Relaxed structures: Si3N4

In Si3N4, one N atom in 16 (site 1 of 2) was replaced by C or O. All runs used one cell of 28 atoms, in which the atoms and the lattice relaxed.

C substituting for N (site 1 of 2) in Si3N4 (P63/m), 1 in 16, spin-polarized, relaxed in PBE (GPAW):
28
Lattice="0 0 5.9049 7.7172 0.0256 0 -3.8364 6.6603 0" pbc="T T T"
Si 5.201 1.165 0.961
Si 2.229 1.551 0.961
C -1.042 2.206 0.961
N 3.829 2.24 0.961
Si 4.082 3.971 0.961
N 2.479 4.693 0.961
N -1.421 6.46 0.961
N 5.268 0.214 2.446
N 1.421 2.008 2.449
N 4.915 4.475 2.433
Si 1.635 5.138 2.443
Si -1.386 5.5 2.439
Si -0.184 2.724 2.471
N 0.023 4.464 2.459
Si 5.289 1.187 3.914
Si 2.272 1.544 3.914
N -1.01 2.195 3.914
N 3.883 2.234 3.914
Si 4.097 3.969 3.914
N 2.494 4.687 3.914
N -1.43 6.457 3.914
N 5.268 0.214 5.381
N 1.421 2.008 5.378
Si -0.184 2.724 5.356
N 0.023 4.464 5.369
N 4.915 4.475 5.394
Si 1.635 5.138 5.385
Si -1.386 5.5 5.389

O substituting for N (site 1 of 2) in Si3N4 (P63/m), 1 in 16, spin-polarized, relaxed in PBE (GPAW):
28
Lattice="0 0 5.8973 7.7075 -0.004 0 -3.8572 6.6804 0" pbc="T T T"
Si 5.197 1.145 0.96
Si 2.234 1.538 0.96
O -1.042 2.191 0.96
N 3.843 2.235 0.96
Si 4.056 3.978 0.96
N 2.453 4.689 0.96
N -1.422 6.472 0.96
N 5.284 0.208 2.432
N 1.395 1.984 2.435
N -0.002 4.459 2.439
N 4.888 4.467 2.43
Si 1.611 5.141 2.444
Si -1.402 5.51 2.434
Si -0.182 2.729 2.501
Si 5.244 1.166 3.909
Si 2.243 1.534 3.909
N -1.043 2.192 3.909
N 3.854 2.223 3.909
Si 4.072 3.961 3.909
N 2.469 4.679 3.909
N -1.438 6.468 3.909
Si -0.182 2.729 5.317
N 5.284 0.208 5.386
N 1.395 1.984 5.383
N -0.002 4.459 5.379
N 4.888 4.467 5.387
Si 1.611 5.141 5.374
Si -1.402 5.51 5.384
